CuGeSSe (Pm)

CuGeSSe was modelled from SnGeSSe (Pm; itself made from GeSe by substitution) by replacing Sn by Cu.

How was it computed?
We optimised the atoms and lattice with plane-wave rev-vdW-DF2 in VASP, keeping the symmetry.

Computing times, on virtual CPUs of a shared server
Method | k-points | One run
rev-vdW-DF2 (VASP) | 8×9×3 | 3.1 min on 8 CPUs
LAK (VASP) | 8×9×3 | 14 min on 4 CPUs
One run is the wall time to compute the 8-atom cell from scratch, at fixed geometry with those k-points, plus any analysis of its bands, orbitals and charges, which differs between methods.

An atom moved by 2.2 Å as the cell relaxed, so its bonds may not be those that it was built with. The density of states is a broadened average over interpolated bands, and can be 20% or more from the value at the Fermi level itself. The formation energy's elemental references include the S8 molecule.

What does the calculation predict?
Property | rev-vdW-DF2
Formation energy (eV/atom) | −0.196
Volume per atom (Å³) | 19.32
Density of states at E_F (states/eV per atom) | 0.43

It has no band gap in rev-vdW-DF2, and the states at the Fermi level are mainly Cu d, Se p and S p.

Where are the atoms?
The crystal is monoclinic (Pm). Its primitive cell in extended XYZ format, in Å:
8
Lattice="3.8828 0 -0.0358 0 3.783 0 -0.0849 0 10.5217" pbc="T T T"
S 0.9 1.892 9.437
S 3.112 0 1.384
Ge 1.492 1.892 1.192
Ge 3.106 0 3.9
Se 3.148 0 6.752
Se 1.112 1.892 4.205
Cu 1.419 0 8.395
Cu 0.903 1.892 6.679